Computed properties of TaW2Mo (F-43m)

The starting structure is that of W (Im-3m), with 1/4 of the W replaced by Mo and 1/4 of the W replaced by Ta in one ordered arrangement.

Structure relaxed by PBEsol in the program GPAW. Relaxed separately: PBE+SOC (VASP).

Computing times, on virtual CPUs of a shared server
Method | k-points | One run
PBEsol (GPAW) | 10×10×10 | 47 s on 2 CPUs
PBE+SOC (VASP) | 10×10×10 | not given
r2SCAN (VASP) | 10×10×10 | not given
One run is the wall time to compute the 4-atom cell from scratch, at fixed geometry with those k-points, plus any analysis of its bands, orbitals and charges, which differs between methods.

The plasma energy is the unscreened one, from the bands' slopes on the Fermi surface, which was sampled on a fine grid of its own, and not on the k-mesh. It is not the plasmon's energy, which is shifted by transitions between bands. Among metals that have been measured, Drude fits to optical data mostly come within 10% of such values for simple and noble metals. They are up to about 40% lower for transition metals and their compounds, and lower still for strongly correlated ones. Spin-orbit coupling can matter with Ta and W: in tests on metals with 5d elements, it lowered the plasma energy by 5% typically and 17% at most. The product ρλ of resistivity and mean free path follows from the Fermi surface alone, which was sampled on a fine grid of its own, and not on the k-mesh. It assumes one mean free path λ for all electrons, and gives neither ρ nor λ by itself. The smaller it is, the less resistivity a thin film's or wire's surfaces add. As a guide to real films it is rough: among metals that have been measured, fits to resistivity against thickness match it for some, and are larger for most, at times tenfold. Spin-orbit coupling can matter with Ta and W: in tests on W and Pt, it raised ρλ by 10 to 25%.

The crystal is cubic (F-43m). Its primitive cell in fractional coordinates:
a, b, c = 4.488, 4.488, 4.488 Å; α, β, γ = 60°, 60°, 60°
Mo 0 0 0
Ta 0.75 0.75 0.75
W 0.5 0.5 0.5
W 0.25 0.25 0.25

Method | Formation energy (eV/atom) | Volume per atom (Å³) | Drude plasma energy (mean over directions), in eV | Resistivity times mean free path, ρλ (mean over directions), in 10⁻¹⁶ Ω m²
PBEsol | −0.112 | 15.98 | 7.21 | 8.40
PBE+SOC | −0.098 | 16.38 | n/a | n/a

It has no band gap in PBEsol, and the states at the Fermi level are mainly W d and Mo d.

At 0 K, the machine-learned potential PET-OMat-S finds no imaginary vibration in a supercell of 32 atoms.